FeCdGa5 (Ama2)

FeCdGa5 was built from FeAl6 (Cmcm) by replacing 16.7% of the Al by Cd in an ordered pattern, then replacing Al by Ga.

How was it computed?
VASP relaxed the cell in r2SCAN, with PBE PAW potentials (Fe, Ga_d, Cd), a 450 eV cutoff, Gaussian smearing of 0.1 eV. A copy was also relaxed with PBEsol (VASP), the machine-learned potential PET-OMat-S and optPBE-vdW (VASP).

Computing times, on virtual CPUs of a shared Intel Xeon server
Method | k-points | One run
r2SCAN (VASP) | 6×6×4 | 2.6 min on 8 CPUs
PBEsol (VASP) | 6×6×4 | 2.6 min on 6 CPUs
optPBE-vdW (VASP) | 6×6×4 | 2.7 min on 8 CPUs
PET-OMat-S | n/a | under 1 s on 1 CPU
One run is the wall time to compute the 14-atom cell from scratch, at fixed geometry with those k-points, plus any analysis of its bands, orbitals and charges, which differs between methods.

The properties listed below are for a state with no moment on Fe. optPBE-vdW is a nonlocal van der Waals functional whose exchange was fitted to molecular dimers. The density of states is a broadened average over interpolated bands, and can be 20% or more from the value at the Fermi level itself.

Where are the atoms?
The crystal is orthorhombic (Ama2). Its primitive cell in extended XYZ format, in Å:
14
Lattice="3.8371 -3.3593 0 3.8371 3.3593 0 0 0 8.7059" pbc="T T T"
Ga 1.346 0 0
Ga 6.423 0 0
Ga 6.423 0 4.353
Ga 1.346 0 4.353
Ga 3.809 -0.872 0.875
Ga 3.809 0.872 7.831
Ga 3.809 0.872 5.228
Ga 3.809 -0.872 3.478
Ga 2.386 -1.647 6.529
Ga 2.386 1.647 2.176
Cd 5.161 1.445 2.176
Cd 5.161 -1.445 6.529
Fe 3.925 -2.911 2.176
Fe 3.925 2.911 6.529

What does the calculation predict?
Property | r2SCAN | PBEsol | PET-OMat-S | optPBE-vdW
Formation energy (eV/atom) | 0.119 | −0.029 | 0.006 | 0.041
Volume per atom (Å³) | 16.03 | 15.82 | 16.76 | 17.04
Density of states within 0.4 eV of E_F (states/eV per atom) | 0.37 | 0.41 | n/a | 0.50

It has no band gap in r2SCAN, and the states at the Fermi level are mainly Fe d.

What is known of its stability?
At 0 K, PET-OMat-S finds a vibration that is very soft or unstable. In r2SCAN it is unstable against its elements.